Crystal record: In3P2Sb (P3m1)

This crystal was built from Ga3As2Sb (P3m1; itself made from GaAs by substitution) by replacing As by P, then replacing Ga by In.

Structure relaxed by PBE in the program VASP. Relaxed separately: the machine-learned potential PET-OMAD-S+D3(BJ) and PBE+D3 (GPAW).

Computing times, on virtual CPUs of a shared server
Method | k-points | One run
PBE (VASP) | 7×7×3 | not given
PBE+D3 (GPAW) | 7×7×3 | 94 s on 2 CPUs
rSCAN (GPAW) | 7×7×3 | 3.6 min on 2 CPUs
HSE06 (PySCF) | 4×4×2 | not given
PET-OMAD-S+D3(BJ) | n/a | under 1 s on 1 CPU
One run is the wall time to compute the 6-atom cell from scratch, at fixed geometry with those k-points, plus any analysis of its bands, orbitals and charges, which differs between methods.

The formation energy's elemental references include orthorhombic P.

The crystal is trigonal (P3m1). Its primitive cell in POSCAR format:
In3P2Sb
1.0
4.3685 0 0
-2.1842 3.7832 0
0 0 10.7516
In P Sb
3 2 1
Direct
0 0 0
0.6667 0.3333 0.6855
0.3333 0.6667 0.3126
0 0 0.7589
0.3333 0.6667 0.0733
0.6667 0.3333 0.4197

Property | Method and value
Formation energy (eV/atom) | PBE gives −0.144, PET-OMAD-S+D3(BJ) gives −0.054, PBE+D3 gives −0.172
Volume per atom (Å³) | PBE gives 29.62, PET-OMAD-S+D3(BJ) gives 27.32, PBE+D3 gives 28.73
Bulk modulus (GPa) | PBE gives 49, PET-OMAD-S+D3(BJ) gives 60
Highest TO phonon at Γ (cm⁻¹) | PBE gives 294, PET-OMAD-S+D3(BJ) gives 325

It has no band gap in PBE.

At 0 K, PBE finds no imaginary vibration at the zone centre.